Tetragonal NiIn2O4 from first principles

NiIn2O4 was modelled from MgLa2O4 (I4/mmm) by replacing La by Y, then replacing Mg by Ni, then replacing Y by In.

Method
The geometry is from r2SCAN (VASP, 520 eV cutoff) under symmetry constraints. Values from PBEsol (VASP) and the machine-learned potential PET-OMat-S follow a separate relaxation.

Computing times, on virtual CPUs of a shared Intel Xeon server
Method | k-points | One run
r2SCAN (VASP) | 11×11×11 | 5 min on 8 CPUs
PBEsol (VASP) | 11×11×11 | 4 min on 2 CPUs
r2SCAN+rVV10 (VASP) | 11×11×11 | 17 min on 4 CPUs
HSE06 (VASP) | 6×6×6 | 56 min on 16 CPUs
PET-OMat-S | n/a | under 1 s on 1 CPU
One run is the wall time to compute the 7-atom cell from scratch, at fixed geometry with those k-points, plus any analysis of its bands, orbitals and charges, which differs between methods.

A machine-learned potential finds that this structure, once disturbed, distorts and gains at least 351 meV per atom. r2SCAN tends to overstate a metal's moments. The density of states is a broadened average over interpolated bands, and can be 20% or more from the value at the Fermi level itself. Bulk NiIn2O4 was computed with parallel spins. At its relaxed geometry under PBEsol, the lower of two antiparallel starts ends within 15 meV per magnetic atom, so the true order is left open. That test may not hold for r2SCAN, which finds much larger moments.

Structure
The crystal is tetragonal (I4/mmm). Its primitive cell in JSON:
{"lattice_angstrom": [[0.0, -3.7596, 0.0], [-3.7596, 0.0, 0.0], [1.8798, -1.8798, -5.675]], "species": ["O", "O", "O", "O", "Ni", "In", "In"], "fractional": [[0.5, 0.0, 0.0], [0.0, 0.5, 0.0], [0.8184, 0.1816, 0.3633], [0.1816, 0.8184, 0.6367], [0.0, 0.0, 0.0], [0.6387, 0.3614, 0.7227], [0.3614, 0.6387, 0.2773]]}

Properties
Property | r2SCAN | PBEsol | PET-OMat-S
Formation energy (eV/atom) | −1.222 | n/a | n/a
Spin moment per atom (μB) | 0.24 | 0.07 | n/a
Volume per atom (Å³) | 11.46 | n/a | 11.89
Density of states at E_F (states/eV per atom) | 0.10 | 0.27 | n/a

It has no band gap in r2SCAN, and the states at the Fermi level are mainly O p and Ni d.

Stability
At 0 K, PET-OMat-S finds it unstable, with imaginary vibration at the zone centre (down to 209i cm⁻¹).